In3Al5P6As2 (R3m)

In3Al5P6As2 was built from In3Al5P6Sb2 (R3m; itself made from AlP by substitution) by replacing Sb by As.

Our DFT code relaxed the cell in r2SCAN, with our DFT code's soft PAW datasets, plane waves to 500 eV, Gaussian smearing of 0.1 eV. That geometry also served for the hybrid HSE06 (our DFT code).

Computing times, on virtual CPUs of a shared AMD EPYC server
Method | k-points | One run
r2SCAN (our DFT code) | 8×8×8 | 2.8 min on 2 CPUs
r2SCAN-L (VASP) | 8×8×8 | not given
r2SCAN+rVV10 (our DFT code) | 8×8×8 | 93 s on 2 CPUs
HSE06 (our DFT code) | 8×8×8 | 2 min on 16 CPUs
One run is the wall time to compute the 16-atom cell from scratch, at fixed geometry with those k-points, plus any analysis of its bands, orbitals and charges, which differs between methods.

The formation energy's elemental references include orthorhombic P. For the thermal conductivity, force constants were fitted to randomly displaced supercells, with k-meshes of their own, for the phonons' Boltzmann equation with three-phonon, four-phonon and isotope scattering. The crystal is perfect, ordered and at its 0 K volume, and conduction and scattering by electrons are left out. With r2SCAN or PBEsol, half of about 90 measured crystals came within a fifth and nine in ten within a factor of 2, not counting the softest and most anharmonic, for which no value is given. A random alloy can conduct several times less than an ordered one, and tens of times less if its masses differ widely. A learned potential lacks long-range dipole forces, and is typically 10 to 25% from DFT.

The crystal is trigonal (R3m). Its primitive cell in extended XYZ format, in Å:
16
Lattice="-4.016 0 0 2.008 -3.4779 0 2.008 1.1593 26.351" pbc="T T T"
Al 0 -2.319 26.347
Al -2.008 -1.159 3.1
Al 2.008 -1.159 13.376
Al 0 -2.319 16.652
Al 0 0 19.759
P -2.008 -1.159 0.723
P 0 -2.319 3.823
P 0 0 7.336
P 0 0 17.382
P 2.008 -1.159 20.481
P 0 -2.319 23.991
In 0 -2.319 6.385
In 0 0 9.87
In 2.008 -1.159 23.04
As -2.008 -1.159 10.939
As 0 -2.319 14.193

Method | Band gap (eV) | Formation energy (eV/atom) | Volume per atom (Å³) | Mean lattice thermal conductivity at 300 K (W/(m K))
r2SCAN | 1.05 | −0.554 | 23.00 | 24.4
HSE06 | 1.35 | n/a | n/a | n/a

In r2SCAN the gap is indirect; the valence edge is mainly As p; the conduction edge is mainly Al p and P s. PBEsol in our DFT code disagrees on the band gap, giving 0.63 eV. LDA in the program VASP disagrees on the band gap, giving 0.66 eV.

At 0 K, r2SCAN finds no imaginary vibration at the zone centre.